Relaxed structures: SiC

In SiC, every Si atom was replaced by Ge or Sn. Each began in the structure of SiC, and the atoms and the lattice relaxed within its symmetry.

SiC (P42/mnm), relaxed in MS-PBEl (VASP):
{"group": "P4_2/mnm", "cell": {"a": 5.316, "c": 3.089}, "sites": [["C", "4g", 0.1845, 0.8155, 0], ["Si", "4f", 0.1756, 0.1756, 0]]}

GeC (P42/mnm), relaxed in PBEsol (GPAW):
{"group": "P4_2/mnm", "cell": {"a": 5.589, "c": 3.234}, "sites": [["C", "4g", 0.1815, 0.8185, 0], ["Ge", "4f", 0.1785, 0.1785, 0]]}

GeC (P42/mnm), relaxed in MS-PBEl (VASP):
{"group": "P4_2/mnm", "cell": {"a": 5.594, "c": 3.213}, "sites": [["C", "4g", 0.1816, 0.8184, 0], ["Ge", "4f", 0.177, 0.177, 0]]}

SnC (P42/mnm), relaxed in r2SCAN (VASP):
{"group": "P4_2/mnm", "cell": {"a": 6.152, "c": 3.567}, "sites": [["C", "4g", 0.1795, 0.8205, 0], ["Sn", "4f", 0.1808, 0.1808, 0]]}

SnC (P42/mnm), relaxed in PBEsol (GPAW):
{"group": "P4_2/mnm", "cell": {"a": 6.124, "c": 3.552}, "sites": [["C", "4g", 0.1792, 0.8208, 0], ["Sn", "4f", 0.1811, 0.1811, 0]]}

SnC (P42/mnm), relaxed in MS-PBEl (VASP):
{"group": "P4_2/mnm", "cell": {"a": 6.182, "c": 3.588}, "sites": [["C", "4g", 0.1788, 0.8212, 0], ["Sn", "4f", 0.1812, 0.1812, 0]]}

GeC (P42/mnm), held on the lattice of SiC, relaxed in r2SCAN (VASP):
{"group": "P4_2/mnm", "cell": {"a": 5.287, "c": 3.075}, "sites": [["C", "4g", 0.1835, 0.8165, 0], ["Ge", "4f", 0.1787, 0.1787, 0]]}

GeC (P42/mnm), held on the lattice of SiC, relaxed in PBEsol (GPAW):
{"group": "P4_2/mnm", "cell": {"a": 5.305, "c": 3.087}, "sites": [["C", "4g", 0.183, 0.817, 0], ["Ge", "4f", 0.179, 0.179, 0]]}

GeC (P42/mnm), held on the lattice of SiC, relaxed in MS-PBEl (VASP):
{"group": "P4_2/mnm", "cell": {"a": 5.317, "c": 3.089}, "sites": [["C", "4g", 0.1816, 0.8184, 0], ["Ge", "4f", 0.1804, 0.1804, 0]]}
